Relaxed structures: GeSiO4

Films of GeSiO4 with (010) faces were cut to different thicknesses. Each has the bulk's composition, and bare surfaces. Indices refer to the conventional cell of the ordered crystal (Cmmm). On the tetragonal axes of the simpler crystal in which Si and Ge aren't told apart, (010) is of the type {110}. The in-plane lattice was held at the bulk's, and all atoms relaxed.

GeSiO4 (Cmmm), relaxed in r2SCAN+D3(BJ)-ATM:
{"group": "Cmmm", "cell": {"a": 6.033, "b": 6.098, "c": 2.767}, "sites": [["Ge", "2c", 0, 0.5, 0.5], ["O", "4g", 0.2032, 0.5, 0], ["O", "4j", 0, 0.1864, 0.5], ["Si", "2a", 0, 0, 0]]}

The (010) surface of GeSiO4 (Cmmm), 6.1 Å film, relaxed in HSE06:
12
Lattice="6.0384 0 0 0 2.7628 0 0 0 18.3425" pbc="T T F"
O 3.019 1.381 6.392
Si 3.019 0 7.338
O 1.172 0 7.504
O 4.867 0 7.504
Ge 0 1.381 7.885
O 3.019 1.381 8.682
O 0 1.381 9.66
Ge 3.019 1.381 10.458
O 1.847 0 10.839
O 4.191 0 10.839
Si 0 0 11.005
O 0 1.381 11.951

The (010) surface of GeSiO4 (Cmmm), 6.1 Å film, relaxed in LDA:
12
Lattice="6.0041 0 0 0 2.763 0 0 0 18.3425" pbc="T T F"
O 3.002 1.382 6.402
Si 3.002 0 7.346
O 1.172 0 7.508
O 4.832 0 7.508
Ge 0 1.382 7.888
O 3.002 1.382 8.681
O 0 1.382 9.661
Ge 3.002 1.382 10.454
O 1.83 0 10.835
O 4.174 0 10.835
Si 0 0 10.997
O 0 1.382 11.941

The (010) surface of GeSiO4 (Cmmm), 6.1 Å film, relaxed in r2SCAN+D3(BJ)-ATM:
12
Lattice="6.0334 0 0 0 2.7674 0 0 0 18.3425" pbc="T T F"
O 3.017 1.384 6.388
Si 3.017 0 7.334
O 1.175 0 7.502
O 4.858 0 7.502
Ge 0 1.384 7.884
O 3.017 1.384 8.683
O 0 1.384 9.66
Ge 3.017 1.384 10.459
O 1.841 0 10.841
O 4.192 0 10.841
Si 0 0 11.008
O 0 1.384 11.955

The (010) surface of GeSiO4 (Cmmm), 9.2 Å film, relaxed in HSE06:
18
Lattice="6.0384 0 0 0 2.7628 0 0 0 21.4076" pbc="T T F"
O 3.019 1.381 6.512
O 1.163 0 7.497
Si 3.019 0 7.485
O 4.876 0 7.497
Ge 0 1.381 7.77
O 3.019 1.381 8.797
O 0 1.381 9.574
Si 0 0 10.704
O 1.759 0 10.704
O 4.28 0 10.704
Ge 3.019 1.381 10.704
O 0 1.381 11.833
O 3.019 1.381 12.61
Ge 0 1.381 13.638
O 1.163 0 13.91
Si 3.019 0 13.923
O 4.876 0 13.91
O 3.019 1.381 14.896

The (010) surface of GeSiO4 (Cmmm), 9.2 Å film, relaxed in LDA:
18
Lattice="6.0041 0 0 0 2.763 0 0 0 21.4076" pbc="T T F"
O 3.002 1.382 6.532
O 1.165 0 7.511
Si 3.002 0 7.503
O 4.839 0 7.511
Ge 0 1.382 7.781
O 3.002 1.382 8.807
O 0 1.382 9.579
Si 0 0 10.704
O 1.745 0 10.704
O 4.259 0 10.704
Ge 3.002 1.382 10.704
O 0 1.382 11.828
O 3.002 1.382 12.601
Ge 0 1.382 13.626
O 1.165 0 13.897
Si 3.002 0 13.905
O 4.839 0 13.897
O 3.002 1.382 14.876

The (010) surface of GeSiO4 (Cmmm), 9.2 Å film, relaxed in r2SCAN+D3(BJ)-ATM:
18
Lattice="6.0334 0 0 0 2.7674 0 0 0 21.4076" pbc="T T F"
O 3.017 1.384 6.509
O 1.167 0 7.499
Si 3.017 0 7.483
O 4.867 0 7.499
Ge 0 1.384 7.77
O 3.017 1.384 8.798
O 0 1.384 9.573
Si 0 0 10.704
O 1.755 0 10.704
O 4.278 0 10.704
Ge 3.017 1.384 10.704
O 0 1.384 11.835
O 3.017 1.384 12.609
Ge 0 1.384 13.638
O 1.167 0 13.909
Si 3.017 0 13.924
O 4.867 0 13.909
O 3.017 1.384 14.899

The (010) surface of GeSiO4 (Cmmm), 12.3 Å film, relaxed in HSE06:
24
Lattice="6.0384 0 0 0 2.7628 0 0 0 24.4727" pbc="T T F"
O 3.019 1.381 6.453
Si 3.019 0 7.418
O 1.165 0 7.503
O 4.874 0 7.503
Ge 0 1.381 7.818
O 3.019 1.381 8.735
O 0 1.381 9.616
Ge 3.019 1.381 10.583
O 1.785 0 10.701
O 4.253 0 10.701
Si 0 0 10.805
O 0 1.381 11.889
O 3.019 1.381 12.584
Si 3.019 0 13.668
O 1.234 0 13.771
O 4.804 0 13.771
Ge 0 1.381 13.89
O 3.019 1.381 14.857
O 0 1.381 15.737
Ge 3.019 1.381 16.654
O 1.854 0 16.97
O 4.184 0 16.97
Si 0 0 17.055
O 0 1.381 18.02

The (010) surface of GeSiO4 (Cmmm), 12.3 Å film, relaxed in LDA:
24
Lattice="6.0041 0 0 0 2.763 0 0 0 24.4727" pbc="T T F"
O 3.002 1.382 6.488
O 1.166 0 7.531
Si 3.002 0 7.451
O 4.838 0 7.531
Ge 0 1.382 7.844
O 3.002 1.382 8.759
O 0 1.382 9.637
Ge 3.002 1.382 10.603
O 1.769 0 10.715
O 4.235 0 10.715
Si 0 0 10.816
O 0 1.382 11.899
O 3.002 1.382 12.574
Si 3.002 0 13.657
O 1.233 0 13.758
O 4.772 0 13.758
Ge 0 1.382 13.87
O 3.002 1.382 14.836
O 0 1.382 15.713
Ge 3.002 1.382 16.629
O 1.836 0 16.942
O 4.168 0 16.942
Si 0 0 17.021
O 0 1.382 17.985

The (010) surface of GeSiO4 (Cmmm), 12.3 Å film, relaxed in r2SCAN+D3(BJ)-ATM:
24
Lattice="6.0334 0 0 0 2.7674 0 0 0 24.4727" pbc="T T F"
O 3.017 1.384 6.455
Si 3.017 0 7.422
O 1.168 0 7.508
O 4.865 0 7.508
Ge 0 1.384 7.822
O 3.017 1.384 8.742
O 0 1.384 9.619
Ge 3.017 1.384 10.59
O 1.78 0 10.705
O 4.253 0 10.705
Si 0 0 10.807
O 0 1.384 11.894
O 3.017 1.384 12.579
Si 3.017 0 13.665
O 1.236 0 13.768
O 4.797 0 13.768
Ge 0 1.384 13.883
O 3.017 1.384 14.854
O 0 1.384 15.731
Ge 3.017 1.384 16.651
O 1.848 0 16.965
O 4.185 0 16.965
Si 0 0 17.051
O 0 1.384 18.017

The (010) surface of GeSiO4 (Cmmm), 15.3 Å film, relaxed in HSE06:
30
Lattice="6.0384 0 0 0 2.7628 0 0 0 27.5378" pbc="T T F"
O 3.019 1.381 6.487
O 1.164 0 7.508
Si 3.019 0 7.455
O 4.874 0 7.508
Ge 0 1.381 7.805
O 3.019 1.381 8.771
O 0 1.381 9.604
Ge 3.019 1.381 10.642
O 1.778 0 10.715
O 4.26 0 10.715
Si 0 0 10.771
O 0 1.381 11.863
O 3.019 1.381 12.623
O 1.217 0 13.769
Si 3.019 0 13.769
O 4.822 0 13.769
Ge 0 1.381 13.769
O 3.019 1.381 14.915
O 0 1.381 15.675
Si 0 0 16.767
O 1.778 0 16.823
O 4.26 0 16.823
Ge 3.019 1.381 16.895
O 0 1.381 17.934
O 3.019 1.381 18.766
Ge 0 1.381 19.733
O 1.164 0 20.03
O 4.874 0 20.03
Si 3.019 0 20.083
O 3.019 1.381 21.051

The (010) surface of GeSiO4 (Cmmm), 15.3 Å film, relaxed in r2SCAN:
30
Lattice="6.0451 0 0 0 2.7703 0 0 0 27.5378" pbc="T T F"
O 3.023 1.385 6.48
Si 3.023 0 7.448
O 1.169 0 7.503
O 4.876 0 7.503
Ge 0 1.385 7.799
O 3.023 1.385 8.769
O 0 1.385 9.6
Ge 3.023 1.385 10.643
O 1.778 0 10.714
O 4.267 0 10.714
Si 0 0 10.769
O 0 1.385 11.863
O 3.023 1.385 12.621
O 1.22 0 13.769
Si 3.023 0 13.769
O 4.825 0 13.769
Ge 0 1.385 13.769
O 3.023 1.385 14.916
O 0 1.385 15.675
Si 0 0 16.769
O 1.778 0 16.824
O 4.267 0 16.824
Ge 3.023 1.385 16.895
O 0 1.385 17.938
O 3.023 1.385 18.769
Ge 0 1.385 19.739
O 1.169 0 20.035
O 4.876 0 20.035
Si 3.023 0 20.089
O 3.023 1.385 21.058

The (010) surface of GeSiO4 (Cmmm), 15.3 Å film, relaxed in LDA:
30
Lattice="6.0041 0 0 0 2.763 0 0 0 27.5378" pbc="T T F"
O 3.002 1.382 6.529
O 1.166 0 7.542
Si 3.002 0 7.495
O 4.838 0 7.542
Ge 0 1.382 7.837
O 3.002 1.382 8.803
O 0 1.382 9.631
O 1.764 0 10.737
O 4.24 0 10.737
Ge 3.002 1.382 10.668
Si 0 0 10.79
O 0 1.382 11.878
O 3.002 1.382 12.628
O 1.216 0 13.769
Si 3.002 0 13.769
O 4.789 0 13.769
Ge 0 1.382 13.769
O 3.002 1.382 14.909
O 0 1.382 15.659
Si 0 0 16.748
O 1.764 0 16.801
O 4.24 0 16.801
Ge 3.002 1.382 16.87
O 0 1.382 17.907
O 3.002 1.382 18.735
Ge 0 1.382 19.701
O 1.166 0 19.995
Si 3.002 0 20.043
O 4.838 0 19.995
O 3.002 1.382 21.009

The (010) surface of GeSiO4 (Cmmm), 15.3 Å film, relaxed in r2SCAN+D3(BJ)-ATM:
30
Lattice="6.0334 0 0 0 2.7674 0 0 0 27.5378" pbc="T T F"
O 3.017 1.384 6.49
O 1.168 0 7.514
Si 3.017 0 7.459
O 4.865 0 7.514
Ge 0 1.384 7.81
O 3.017 1.384 8.779
O 0 1.384 9.608
Ge 3.017 1.384 10.649
O 1.774 0 10.72
O 4.259 0 10.72
Si 0 0 10.775
O 0 1.384 11.868
O 3.017 1.384 12.622
O 1.219 0 13.769
Si 3.017 0 13.769
O 4.814 0 13.769
Ge 0 1.384 13.769
O 3.017 1.384 14.915
O 0 1.384 15.669
Si 0 0 16.762
O 1.774 0 16.817
O 4.259 0 16.817
Ge 3.017 1.384 16.889
O 0 1.384 17.93
O 3.017 1.384 18.759
Ge 0 1.384 19.728
O 1.168 0 20.023
O 4.865 0 20.023
Si 3.017 0 20.079
O 3.017 1.384 21.048
